Orthorhombic Cs2Mn3GeP4 from first principles

The starting structure is that of Rb2Zn3GeAs4 (C222), with Zn replaced by Mn, As replaced by P, and Rb replaced by Cs.

Method
VASP relaxed the atoms and the lattice in PBE, with PBE PAW potentials (P, Mn_pv, Ge_d, Cs_sv), a 520 eV cutoff, Gaussian smearing of 0.1 eV and 5×5×5 k-points along the computed cell's own vectors. The spins are collinear and spin–orbit coupling is left out, so no moment has an orbital part. An atom's moment is the part within a sphere round it, so the atoms' moments needn't add up to the cell's. In a test, such moments on V to Ni lay typically 0.2 to 0.4 μB from measured ordered moments. In a test, a search of spin orders like the one below ended with antiparallel spins for three in four known antiferromagnets, and with parallel ones for seven in eight ferromagnets.

Computing times, on virtual CPUs of a shared Intel Xeon server
Method | k-points | Work | Runs | Total CPU time
PBE (VASP) | 5×5×5 | 1 cell of 10 atoms, relaxed | 8 | 7.9 h
A total includes any relaxation, mostly from another method's geometry, and further runs for band edges, spin states, other properties or references, whose cells and meshes can differ.

The PBE formation energy is against the pure elements, each relaxed by the same method, and has no fitted corrections. In a test on known compounds, such values lay typically 0.05 eV per atom from measured enthalpies, and over 0.18 in one case of ten. It doesn't show whether the crystal is stable against other compounds.

Structure
The crystal is orthorhombic, C222 (No. 21), with a = 5.610 Å, b = 14.923 Å, c = 5.605 Å. These and the sites are of the conventional cell, and the computed one has 10 atoms.

Element | Site | Position | Spin moment in PBE (μB)
P | 8l | 0.2682, 0.0889, 0.2684 | 0.01
Mn | 2c | 0, 1/2, 1/2 | −1.80
Mn | 2b | 0, 1/2, 0 | 3.32
Mn | 2d | 0, 0, 1/2 | 3.31
Ge | 2a | 0, 0, 0 | 0.03
Cs | 4k | 1/4, 3/4, 0.2456 | 0.00

Results
Property | Method and value
Net spin moment of the 10-atom cell | PBE gives 5.43 μB
Formation energy | PBE gives −0.367 eV/atom
Volume | PBE gives 23.46 Å³ per atom

In PBE the state given has antiparallel spins that don't cancel, and no gap or one of under 0.1 eV. Its spins started with sizes of 4 μB on Mn. The crystal was first relaxed from a start with parallel spins, and two other patterns of signs were then tried at that geometry. The first state is the one given. The nearest other had antiparallel spins that cancel, and lay 1 meV per atom of Mn above it. So small a difference leaves the true order open. The relaxation kept the symmetry of the atoms and their starting spins. Any distortions of under 0.02 Å were then averaged out.